Relaxed structures: MgZnGa4O8

In MgZnGa4O8, every Ga atom was replaced by Al, Sc or In. Each began in the structure of MgZnGa4O8, and the atoms and the lattice relaxed within its symmetry.

MgZnGa4O8 (R3m), relaxed in PBEsol:
{"group": "R3m", "cell": {"a": 5.89, "c": 14.356}, "sites": [["Ga", "3a", 0, 0, 0.8802], ["Ga", "9b", 0.0066, 0.5033, 0.001], ["Mg", "3a", 0, 0, 0.4989], ["O", "3a", 0, 0, 0.258], ["O", "3a", 0, 0, 0.7451], ["O", "9b", 0.0177, 0.5089, 0.2555], ["O", "9b", 0.1794, 0.3588, 0.076], ["Zn", "3a", 0, 0, 0.1203]]}

MgZnGa4O8 (R3m), relaxed in r2SCAN+D3(BJ)-ATM:
{"group": "R3m", "cell": {"a": 5.868, "c": 14.308}, "sites": [["Ga", "3a", 0, 0, 0.8798], ["Ga", "9b", 0.0064, 0.5032, 0.001], ["Mg", "3a", 0, 0, 0.4989], ["O", "3a", 0, 0, 0.2584], ["O", "3a", 0, 0, 0.7451], ["O", "9b", 0.0173, 0.5087, 0.2555], ["O", "9b", 0.1796, 0.3592, 0.0759], ["Zn", "3a", 0, 0, 0.1207]]}

MgZnAl4O8 (R3m), relaxed in PBEsol:
{"group": "R3m", "cell": {"a": 5.699, "c": 14.07}, "sites": [["Al", "3a", 0, 0, 0.88], ["Al", "9b", 0.0067, 0.5034, 0.0008], ["Mg", "3a", 0, 0, 0.499], ["O", "3a", 0, 0, 0.2605], ["O", "3a", 0, 0, 0.7454], ["O", "9b", 0.0134, 0.5067, 0.2578], ["O", "9b", 0.1808, 0.3616, 0.0726], ["Zn", "3a", 0, 0, 0.1217]]}

MgZnAl4O8 (R3m), relaxed in r2SCAN+D3(BJ)-ATM:
{"group": "R3m", "cell": {"a": 5.676, "c": 14.017}, "sites": [["Al", "3a", 0, 0, 0.8797], ["Al", "9b", 0.0069, 0.5034, 0.0008], ["Mg", "3a", 0, 0, 0.499], ["O", "3a", 0, 0, 0.2608], ["O", "3a", 0, 0, 0.7454], ["O", "9b", 0.0131, 0.5065, 0.2577], ["O", "9b", 0.181, 0.362, 0.0726], ["Zn", "3a", 0, 0, 0.122]]}

MgZnSc4O8 (R3m), relaxed in PBEsol:
{"group": "R3m", "cell": {"a": 6.181, "c": 14.831}, "sites": [["Mg", "3a", 0, 0, 0.4996], ["O", "3a", 0, 0, 0.258], ["O", "3a", 0, 0, 0.7428], ["O", "9b", 0.0221, 0.511, 0.253], ["O", "9b", 0.1774, 0.3547, 0.0791], ["Sc", "3a", 0, 0, 0.8784], ["Sc", "9b", 0.0037, 0.5019, 0.0009], ["Zn", "3a", 0, 0, 0.1219]]}

MgZnSc4O8 (R3m), relaxed in r2SCAN+D3(BJ)-ATM:
{"group": "R3m", "cell": {"a": 6.19, "c": 14.837}, "sites": [["Mg", "3a", 0, 0, 0.4996], ["O", "3a", 0, 0, 0.2579], ["O", "3a", 0, 0, 0.7428], ["O", "9b", 0.0227, 0.5114, 0.2527], ["O", "9b", 0.1775, 0.3549, 0.0795], ["Sc", "3a", 0, 0, 0.8784], ["Sc", "9b", 0.0037, 0.5018, 0.0009], ["Zn", "3a", 0, 0, 0.1221]]}

MgZnIn4O8 (R3m), relaxed in PBEsol:
{"group": "R3m", "cell": {"a": 6.344, "c": 15.189}, "sites": [["In", "3a", 0, 0, 0.8801], ["In", "9b", 0.0046, 0.5023, 0.0009], ["Mg", "3a", 0, 0, 0.4985], ["O", "3a", 0, 0, 0.2538], ["O", "3a", 0, 0, 0.743], ["O", "9b", 0.0296, 0.5148, 0.2509], ["O", "9b", 0.176, 0.352, 0.0827], ["Zn", "3a", 0, 0, 0.121]]}

MgZnIn4O8 (R3m), relaxed in r2SCAN+D3(BJ)-ATM:
{"group": "R3m", "cell": {"a": 6.332, "c": 15.154}, "sites": [["In", "3a", 0, 0, 0.8798], ["In", "9b", 0.0043, 0.5022, 0.0009], ["Mg", "3a", 0, 0, 0.4986], ["O", "3a", 0, 0, 0.2541], ["O", "3a", 0, 0, 0.7429], ["O", "9b", 0.0293, 0.5147, 0.2509], ["O", "9b", 0.1762, 0.3524, 0.0826], ["Zn", "3a", 0, 0, 0.1214]]}

MgZnSc4O8 (R3m), held on the lattice of MgZnGa4O8, relaxed in r2SCAN:
{"group": "R3m", "cell": {"a": 5.878, "c": 14.339}, "sites": [["Mg", "3a", 0, 0, 0.4993], ["O", "3a", 0, 0, 0.2559], ["O", "3a", 0, 0, 0.7428], ["O", "9b", 0.025, 0.5125, 0.2511], ["O", "9b", 0.1764, 0.3527, 0.082], ["Sc", "3a", 0, 0, 0.877], ["Sc", "9b", 0.0034, 0.5017, 0.0008], ["Zn", "3a", 0, 0, 0.1233]]}

MgZnSc4O8 (R3m), held on the lattice of MgZnGa4O8, relaxed in PBEsol:
{"group": "R3m", "cell": {"a": 5.89, "c": 14.356}, "sites": [["Mg", "3a", 0, 0, 0.4993], ["O", "3a", 0, 0, 0.2561], ["O", "3a", 0, 0, 0.7428], ["O", "9b", 0.0244, 0.5122, 0.2515], ["O", "9b", 0.1763, 0.3525, 0.0815], ["Sc", "3a", 0, 0, 0.8771], ["Sc", "9b", 0.0034, 0.5017, 0.0008], ["Zn", "3a", 0, 0, 0.1232]]}

MgZnSc4O8 (R3m), held on the lattice of MgZnGa4O8, relaxed in r2SCAN+D3(BJ)-ATM:
{"group": "R3m", "cell": {"a": 5.868, "c": 14.308}, "sites": [["Mg", "3a", 0, 0, 0.4993], ["O", "3a", 0, 0, 0.2558], ["O", "3a", 0, 0, 0.7428], ["O", "9b", 0.0251, 0.5126, 0.251], ["O", "9b", 0.1763, 0.3526, 0.082], ["Sc", "3a", 0, 0, 0.877], ["Sc", "9b", 0.0034, 0.5017, 0.0008], ["Zn", "3a", 0, 0, 0.1233]]}
